Relaxed structures: NaBiTe2

In NaBiTe2, a fraction x of the Bi atoms was replaced by Sb. Every composition used one cell of 12 atoms with 3 of these sites, and the atoms and the lattice relaxed.

Na3Bi2SbTe6 (C2/m), relaxed in PBEsol (doubtful: it relaxed to a cell whose proportions differ from the given one's by over 8%):
{"group": "C2/m", "cell": {"a": 7.635, "b": 13.226, "c": 7.943, "beta": 108.69}, "sites": [["Bi", "4g", 0, 0.3339, 0], ["Na", "2d", 0, 0.5, 0.5], ["Na", "4h", 0, 0.1692, 0.5], ["Sb", "2a", 0, 0, 0], ["Te", "4i", 0.2479, 0, 0.7637], ["Te", "8j", 0.2419, 0.1635, 0.2358]]}

Na3BiSb2Te6 (C2/m), relaxed in PBEsol (doubtful: it relaxed to a cell whose proportions differ from the given one's by over 8%):
{"group": "C2/m", "cell": {"a": 7.588, "b": 13.145, "c": 7.937, "beta": 108.59}, "sites": [["Bi", "2a", 0, 0, 0], ["Na", "2d", 0, 0.5, 0.5], ["Na", "4h", 0, 0.1641, 0.5], ["Sb", "4g", 0, 0.3328, 0], ["Te", "4i", 0.238, 0.5, 0.2334], ["Te", "8j", 0.2479, 0.1699, 0.2339]]}

NaSbTe2 (C2/m), relaxed in r2SCAN:
{"group": "C2/m", "cell": {"a": 7.626, "b": 4.403, "c": 7.989, "beta": 108.55}, "sites": [["Na", "2d", 0, 0.5, 0.5], ["Sb", "2a", 0, 0, 0], ["Te", "4i", 0.244, 0.5, 0.2319]]}
